Relaxed structures: SrRuNiSi2

Films of SrRuNiSi2 with (100) faces were cut to different thicknesses. Each has the bulk's composition, and bare surfaces. The in-plane lattice was held at the bulk's, and all atoms relaxed.

The (100) surface of SrRuNiSi2 (I-4m2), 4.0 Å film, relaxed in r2SCAN:
10
Lattice="10.8312 0 0 0 4.0179 0 0 0 15.0026" pbc="T T F"
Si 1.686 2.009 6.371
Si 9.27 2.009 6.397
Sr 5.403 2.009 6.537
Ru 8.201 0 6.588
Ni 2.518 0 6.757
Ni 7.934 2.009 8.246
Ru 2.786 2.009 8.415
Sr 10.818 0 8.465
Si 3.855 0 8.606
Si 7.102 0 8.631

The (100) surface of SrRuNiSi2 (I-4m2), 4.0 Å film, relaxed in PBEsol:
10
Lattice="10.4919 0 0 0 4.0053 0 0 0 15.0026" pbc="T T F"
Sr 5.129 2.003 6.358
Ru 8.072 0 6.528
Si 9.264 2.003 6.476
Si 1.385 2.003 6.628
Ni 2.378 0 6.903
Ni 7.624 2.003 8.1
Si 6.631 0 8.375
Si 4.018 0 8.526
Ru 2.827 2.003 8.474
Sr 10.375 0 8.645

The (100) surface of SrRuNiSi2 (I-4m2), 6.0 Å film, relaxed in r2SCAN:
15
Lattice="10.8312 0 0 0 4.0179 0 0 0 17.0053" pbc="T T F"
Sr 5.411 2.009 6.178
Si 1.887 2.009 6.43
Si 9.063 2.009 6.48
Ru 8.023 0 6.694
Ni 2.703 0 6.795
Sr 0.008 0 8.503
Si 4.189 0 8.503
Si 6.618 0 8.503
Ru 2.964 2.009 8.503
Ni 7.864 2.009 8.503
Ni 2.703 0 10.21
Ru 8.023 0 10.311
Si 9.063 2.009 10.525
Si 1.887 2.009 10.575
Sr 5.411 2.009 10.827

The (100) surface of SrRuNiSi2 (I-4m2), 6.0 Å film, relaxed in PBEsol:
15
Lattice="10.4919 0 0 0 4.0053 0 0 0 17.0053" pbc="T T F"
Sr 5.257 2.003 6.233
Si 1.633 2.003 6.456
Si 8.941 2.003 6.464
Ru 7.859 0 6.686
Ni 2.544 0 6.789
Si 4.024 0 8.503
Si 6.466 0 8.503
Sr 10.482 0 8.503
Ru 2.788 2.003 8.503
Ni 7.709 2.003 8.503
Ni 2.544 0 10.216
Ru 7.859 0 10.32
Si 1.633 2.003 10.549
Si 8.941 2.003 10.541
Sr 5.257 2.003 10.772

The (100) surface of SrRuNiSi2 (I-4m2), 8.0 Å film, relaxed in r2SCAN:
20
Lattice="10.8312 0 0 0 4.0179 0 0 0 19.0079" pbc="T T F"
Si 8.597 2.009 6.196
Sr 5.447 2.009 6.28
Si 2.274 2.009 6.407
Ni 3.007 0 6.881
Ru 7.98 0 6.932
Sr 0.033 0 7.872
Ni 7.811 2.009 8.603
Ru 2.897 2.009 8.659
Si 4.107 0 8.85
Si 6.587 0 8.788
Si 1.172 2.009 10.22
Si 9.523 2.009 10.158
Ru 8.312 0 10.349
Ni 2.395 0 10.405
Sr 5.449 2.009 11.136
Ru 2.564 2.009 12.075
Ni 8.423 2.009 12.127
Si 7.69 0 12.601
Sr 0.031 0 12.728
Si 3.181 0 12.812

The (100) surface of SrRuNiSi2 (I-4m2), 8.0 Å film, relaxed in PBEsol:
20
Lattice="10.4919 0 0 0 4.0053 0 0 0 19.0079" pbc="T T F"
Sr 5.267 2.003 6.246
Si 8.484 2.003 6.202
Si 2.076 2.003 6.388
Ni 2.856 0 6.842
Ru 7.725 0 6.855
Sr 0.02 0 7.974
Ru 2.781 2.003 8.627
Ni 7.629 2.003 8.561
Si 6.401 0 8.739
Si 3.974 0 8.792
Si 9.22 2.003 10.215
Si 1.155 2.003 10.269
Ni 2.383 0 10.447
Ru 8.027 0 10.381
Sr 5.266 2.003 11.034
Ru 2.479 2.003 12.153
Ni 8.102 2.003 12.166
Si 7.322 0 12.62
Sr 0.021 0 12.762
Si 3.238 0 12.806
